Magnetic moments of TbYVC2 (Pnma)

The starting structure is that of Y2ReC2 (Pnma), with the Y on one of its sites replaced by Tb, and Re replaced by V.

Method
VASP relaxed the atoms and the lattice in PBE, with PBE PAW potentials (C, V_pv, Y_sv, Tb_3), a 520 eV cutoff, Gaussian smearing of 0.1 eV and 4×5×3 k-points along the computed cell's own vectors. The spins are collinear and spin–orbit coupling is left out, so no moment has an orbital part. An atom's moment is the part within a sphere round it, so the atoms' moments needn't add up to the cell's. In a test, a search of spin orders like the one below ended with antiparallel spins for three in four known antiferromagnets, and with parallel ones for seven in eight ferromagnets.

Computing times, on virtual CPUs of a shared server
Method | k-points | Work | Runs | Total CPU time
PBE (VASP) | 4×5×3 | 1 cell of 20 atoms, relaxed | 6 | 4.8 h
A total includes any relaxation, mostly from another method's geometry, and further runs for band edges, spin states, other properties or references, whose cells and meshes can differ.

The 4f electrons of Tb are frozen in the core, as in Tb³⁺, so no computed moment includes theirs. By Hund's rules the free ion has 9 μB, from spin and orbit together, and a crystal's field can lower that. The PBE formation energy is against the pure elements, each relaxed by the same method, and has no fitted corrections. In a test on known compounds, such values lay typically 0.05 eV per atom from measured enthalpies, and over 0.18 in one case of ten. It doesn't show whether the crystal is stable against other compounds.

Structure
The crystal is orthorhombic (Pnma). Its 20-atom cell in fractional coordinates:
a, b, c = 6.556, 5.111, 9.968 Å; α, β, γ = 90°, 90°, 90°
C 0.1857 0.25 0.957
C 0.0547 0.25 0.2593
C 0.9453 0.75 0.7407
C 0.3143 0.75 0.457
C 0.5547 0.25 0.2407
C 0.6857 0.25 0.543
C 0.8143 0.75 0.043
C 0.4453 0.75 0.7593
V 0.7833 0.25 0.3648
V 0.2833 0.25 0.1352
V 0.7167 0.75 0.8648
V 0.2167 0.75 0.6352
Y 0.177 0.75 0.9415
Y 0.323 0.25 0.4415
Y 0.677 0.75 0.5585
Y 0.823 0.25 0.0585
Tb 0.0441 0.75 0.2795
Tb 0.4559 0.25 0.7795
Tb 0.9559 0.25 0.7205
Tb 0.5441 0.75 0.2205

Spin moments in μB, without the 4f electrons of Tb, in the same order of atoms:
PBE: −0.01 −0.01 0.01 0.01 −0.01 −0.01 0.01 0.01 0.16 0.16 −0.16 −0.16 0.00 0.00 0.00 0.00 0.04 −0.04 −0.04 0.04

Results
Property | Method and value
Net spin moment of the 20-atom cell, without the 4f electrons of Tb | PBE gives 0.00 μB
Formation energy | PBE gives −0.311 eV/atom
Volume | PBE gives 16.70 Å³ per atom

In PBE the state given has antiparallel spins that cancel, and no gap or one of under 0.1 eV. Its spins started with sizes of 2.5 μB on V. The crystal was first relaxed from a start with parallel spins, and two other patterns of signs were then tried at that geometry. The lower lay 1 meV per atom of V below the first state, so it was relaxed in its turn and is the one given. The first had no atom with a moment of 0.1 μB or more, with a net moment of 0.00 μB for this cell. So small a difference leaves the true order open. The relaxation kept the symmetry of the atoms and their starting spins. Any distortions of under 0.02 Å were then averaged out.